Relaxed structures: Al3NPAs

In Al3NPAs, one N atom in 4 (site 2 of 2) was replaced by C or O. All runs used one cell of 24 atoms, in which the atoms and the lattice relaxed.

C substituting for N (site 2 of 2) in Al3NPAs (P1), 1 in 4, relaxed in r2SCAN:
24
Lattice="-0.0232 3.5932 6.094 0.0021 3.5973 -6.0965 -9.4652 -1.7692 0.022" pbc="T T T"
C -7.548 1.828 -5.362
Al -7.497 1.827 -3.413
Al -4.205 3.583 -3.069
P -8.404 0.033 -2.261
P -8.42 3.606 -2.262
As -1.978 3.593 -2.282
As -5.46 1.806 -2.144
Al -8.426 0.005 0.216
Al -1.716 0.008 0.19
Al -8.439 3.645 0.213
Al -1.751 3.593 0.183
Al -5.656 5.413 0.188
Al -5.644 1.816 0.262
P -4.144 0.009 0.729
N -0.885 1.828 0.739
P -4.166 3.625 0.735
N -0.898 5.364 0.737
N -7.543 1.82 0.784
Al -0.957 5.395 2.648
Al -7.518 1.822 2.703
Al -0.953 1.803 2.651
Al -4.211 3.637 3.037
As -1.981 3.595 3.829
As -5.432 1.804 3.867

C substituting for N (site 2 of 2) in Al3NPAs (P1), 1 in 4, relaxed in PBEsol:
24
Lattice="-0.0256 3.5795 6.0867 0.0046 3.5823 -6.0884 -9.4578 -1.7624 0.0255" pbc="T T T"
C -7.545 1.821 -5.363
Al -7.494 1.82 -3.414
Al -4.206 3.553 -3.077
As -1.982 3.578 -2.272
P -8.398 0.038 -2.241
P -8.415 3.587 -2.242
As -5.475 1.797 -2.118
Al -8.417 0.014 0.222
Al -1.69 0.006 0.201
Al -8.428 3.622 0.22
Al -1.739 3.579 0.193
Al -5.653 5.394 0.188
Al -5.64 1.808 0.297
P -4.125 0.005 0.707
N -0.88 1.821 0.731
P -4.152 3.617 0.718
N -0.892 5.343 0.729
N -7.551 1.815 0.782
Al -0.949 1.794 2.644
Al -0.952 5.374 2.642
Al -7.529 1.816 2.704
Al -4.21 3.634 3.027
As -1.982 3.581 3.833
As -5.435 1.796 3.853

C substituting for N (site 2 of 2) in Al3NPAs (P1), 1 in 4, relaxed in HSE06:
24
Lattice="-0.0163 3.5335 6.081 0.0166 3.5335 -6.081 -9.6172 -1.7675 0.0269" pbc="T T T"
C -7.641 1.767 -5.346
Al -7.588 1.767 -3.397
Al -4.237 3.499 -3.066
As -2.034 3.532 -2.265
P -8.564 0.013 -2.249
P -8.568 3.521 -2.249
As -5.567 1.767 -2.131
Al -8.553 -0.017 0.219
Al -1.727 0.004 0.195
Al -1.756 3.53 0.193
Al -8.554 3.55 0.218
Al -5.741 5.3 0.194
Al -5.744 1.765 0.282
P -4.197 -0.013 0.719
N -0.881 1.791 0.737
P -4.208 3.544 0.728
N -0.884 5.276 0.736
N -7.655 1.766 0.784
Al -0.931 1.766 2.645
Al -0.925 5.301 2.645
Al -7.625 1.766 2.703
Al -4.248 3.565 3.027
As -5.542 1.765 3.849
As -2.041 3.535 3.827

O substituting for N (site 2 of 2) in Al3NPAs (P1), 1 in 4, relaxed in r2SCAN:
24
Lattice="0.129 3.976 6.0157 0.005 3.7661 -5.8851 -9.444 -2.1154 -0.1336" pbc="T T T"
O -7.167 2.341 -5.11
Al -7.378 1.819 -3.348
Al -0.923 1.989 -3.326
Al -4.211 3.729 -2.934
P -8.323 -0.134 -2.365
P -8.323 3.624 -2.272
As -5.312 1.77 -2.213
As -1.985 3.792 -2.191
Al -8.907 2.936 -0.05
Al -8.326 -0.076 0.116
Al -1.561 0.016 0.112
Al -5.627 1.847 0.182
Al -1.8 3.305 0.168
Al -5.311 5.899 0.258
P -4.075 0.03 0.634
N -7.559 1.674 0.718
N -0.793 1.735 0.741
P -4.228 3.758 0.737
N -0.499 6.305 0.906
Al -7.463 1.84 2.657
Al -0.915 1.897 2.663
Al -4.087 3.791 3.049
As -1.785 3.944 3.623
As -5.333 1.888 3.748

O substituting for N (site 2 of 2) in Al3NPAs (P1), 1 in 4, relaxed in PBEsol:
24
Lattice="0.1142 3.9645 5.9791 0.0121 3.7818 -5.8671 -9.4324 -2.1075 -0.1111" pbc="T T T"
O -7.158 2.366 -5.093
Al -7.372 1.827 -3.336
Al -0.93 2.001 -3.32
Al -4.202 3.737 -2.925
P -8.317 -0.11 -2.332
As -5.299 1.768 -2.202
P -8.289 3.643 -2.248
As -1.977 3.803 -2.157
Al -8.904 2.936 -0.054
Al -8.322 -0.065 0.129
Al -1.555 0.022 0.109
Al -5.634 1.861 0.201
Al -1.804 3.316 0.213
Al -5.306 5.921 0.271
P -4.055 0.057 0.619
N -7.567 1.683 0.717
N -0.788 1.729 0.733
P -4.228 3.77 0.718
N -0.514 6.3 0.875
Al -7.483 1.853 2.649
Al -0.906 1.873 2.654
Al -4.09 3.77 3.036
As -1.78 3.932 3.587
As -5.35 1.874 3.736

O substituting for N (site 2 of 2) in Al3NPAs (P1), 1 in 4, relaxed in HSE06:
24
Lattice="0.128 3.9723 5.9994 0.0114 3.773 -5.8762 -9.4422 -2.1231 -0.1255" pbc="T T T"
O -7.162 2.345 -5.101
Al -7.373 1.819 -3.344
Al -0.921 1.989 -3.329
Al -4.201 3.731 -2.925
P -8.321 -0.128 -2.355
P -8.309 3.625 -2.266
As -5.306 1.771 -2.207
As -1.972 3.795 -2.181
Al -8.893 2.931 -0.052
Al -8.325 -0.078 0.123
Al -1.554 0.012 0.115
Al -5.628 1.841 0.193
Al -1.808 3.295 0.18
Al -5.306 5.904 0.263
P -4.07 0.029 0.633
N -7.558 1.67 0.719
N -0.788 1.732 0.738
P -4.23 3.754 0.732
N -0.501 6.292 0.889
Al -7.469 1.839 2.652
Al -0.91 1.89 2.656
Al -4.084 3.785 3.044
As -1.779 3.94 3.609
As -5.336 1.883 3.74
